Relaxed structures: Y4IrSe3

In Y4IrSe3, a fraction x of the Ir atoms was replaced by Ru. Every composition used one cell of 16 atoms with 2 of these sites, and the atoms and the lattice relaxed.

Y8RuIrSe6 (Immm), relaxed in PBEsol (VASP):
{"group": "Immm", "cell": {"a": 7.934, "b": 8.261, "c": 11.458}, "sites": [["Ir", "2c", 0, 0, 0.5], ["Ru", "2d", 0, 0.5, 0], ["Se", "2a", 0, 0, 0], ["Se", "2b", 0, 0.5, 0.5], ["Se", "8k", 0.25, 0.25, 0.25], ["Y", "4i", 0, 0, 0.2615], ["Y", "4j", 0, 0.5, 0.2334], ["Y", "8n", 0.2495, 0.2682, 0]]}

Y4RuSe3 (Cmmm), relaxed in r2SCAN (VASP):
{"group": "Cmmm", "cell": {"a": 8.529, "b": 11.576, "c": 3.963}, "sites": [["Ru", "2c", 0, 0.5, 0.5], ["Se", "2d", 0, 0, 0.5], ["Se", "4e", 0.25, 0.25, 0], ["Y", "4g", 0.2398, 0.5, 0], ["Y", "4j", 0, 0.2764, 0.5]]}

Y4RuSe3 (Cmmm), relaxed in PBEsol (VASP):
{"group": "Cmmm", "cell": {"a": 8.351, "b": 11.43, "c": 3.929}, "sites": [["Ru", "2c", 0, 0.5, 0.5], ["Se", "2d", 0, 0, 0.5], ["Se", "4e", 0.25, 0.25, 0], ["Y", "4g", 0.2364, 0.5, 0], ["Y", "4j", 0, 0.2697, 0.5]]}
